Relaxed structures: HfZrTi2S8

Biaxial strain was applied to HfZrTi2S8 in the (001) plane. Positive strain is tensile. Indices refer to the conventional cell of the ordered crystal (Pm). The atoms and the rest of the lattice relaxed, so that the only stress is the imposed one.

HfZrTi2S8 (Pm), -1.2% biaxial strain in the (001) plane, relaxed in PBEsol:
{"group": "Pm", "cell": {"a": 6.319, "b": 3.606, "c": 9.942, "beta": 107.72}, "sites": [["Hf", "1a", 0.9783, 0, 0.0596], ["S", "1a", 0.2966, 0, 0.7578], ["S", "1a", 0.3261, 0, 0.2657], ["S", "1a", 0.8166, 0, 0.2665], ["S", "1a", 0.8285, 0, 0.7634], ["S", "1b", 0.1725, 0.5, 0.4829], ["S", "1b", 0.2012, 0.5, 0.9934], ["S", "1b", 0.674, 0.5, 0.9881], ["S", "1b", 0.6842, 0.5, 0.4824], ["Ti", "1a", 0.9747, 0, 0.555], ["Ti", "1b", 0.5261, 0.5, 0.1954], ["Zr", "1b", 0.5212, 0.5, 0.6898]]}

HfZrTi2S8 (Pm), -2.4% biaxial strain in the (001) plane, relaxed in PBEsol:
{"group": "Pm", "cell": {"a": 6.243, "b": 3.562, "c": 10.043, "beta": 107.22}, "sites": [["Hf", "1a", 0.9779, 0, 0.0608], ["S", "1a", 0.2946, 0, 0.7587], ["S", "1a", 0.3243, 0, 0.2658], ["S", "1a", 0.8176, 0, 0.2661], ["S", "1a", 0.8304, 0, 0.7647], ["S", "1b", 0.1741, 0.5, 0.483], ["S", "1b", 0.2034, 0.5, 0.9924], ["S", "1b", 0.6725, 0.5, 0.987], ["S", "1b", 0.6826, 0.5, 0.4825], ["Ti", "1a", 0.9756, 0, 0.557], ["Ti", "1b", 0.525, 0.5, 0.1933], ["Zr", "1b", 0.5221, 0.5, 0.6887]]}

HfZrTi2S8 (Pm), -3.6% biaxial strain in the (001) plane, relaxed in PBEsol:
{"group": "Pm", "cell": {"a": 6.166, "b": 3.518, "c": 10.177, "beta": 106.74}, "sites": [["Hf", "1a", 0.977, 0, 0.0623], ["S", "1a", 0.2938, 0, 0.7595], ["S", "1a", 0.323, 0, 0.2658], ["S", "1a", 0.8181, 0, 0.265], ["S", "1a", 0.8321, 0, 0.766], ["S", "1b", 0.1752, 0.5, 0.4834], ["S", "1b", 0.2046, 0.5, 0.9913], ["S", "1b", 0.6707, 0.5, 0.9856], ["S", "1b", 0.6817, 0.5, 0.4833], ["Ti", "1a", 0.9773, 0, 0.5605], ["Ti", "1b", 0.523, 0.5, 0.1899], ["Zr", "1b", 0.5236, 0.5, 0.6873]]}

HfZrTi2S8 (Pm), -3.6% biaxial strain in the (001) plane, other dimensions held, relaxed in PBEsol:
{"group": "Pm", "cell": {"a": 6.166, "b": 3.518, "c": 9.812, "beta": 107.48}, "sites": [["Hf", "1a", 0.9791, 0, 0.0601], ["S", "1a", 0.2937, 0, 0.7625], ["S", "1a", 0.3235, 0, 0.2707], ["S", "1a", 0.8197, 0, 0.2686], ["S", "1a", 0.8326, 0, 0.7656], ["S", "1b", 0.1751, 0.5, 0.478], ["S", "1b", 0.2046, 0.5, 0.9887], ["S", "1b", 0.67, 0.5, 0.9861], ["S", "1b", 0.6806, 0.5, 0.4801], ["Ti", "1a", 0.9761, 0, 0.5552], ["Ti", "1b", 0.5244, 0.5, 0.1951], ["Zr", "1b", 0.5206, 0.5, 0.6893]]}
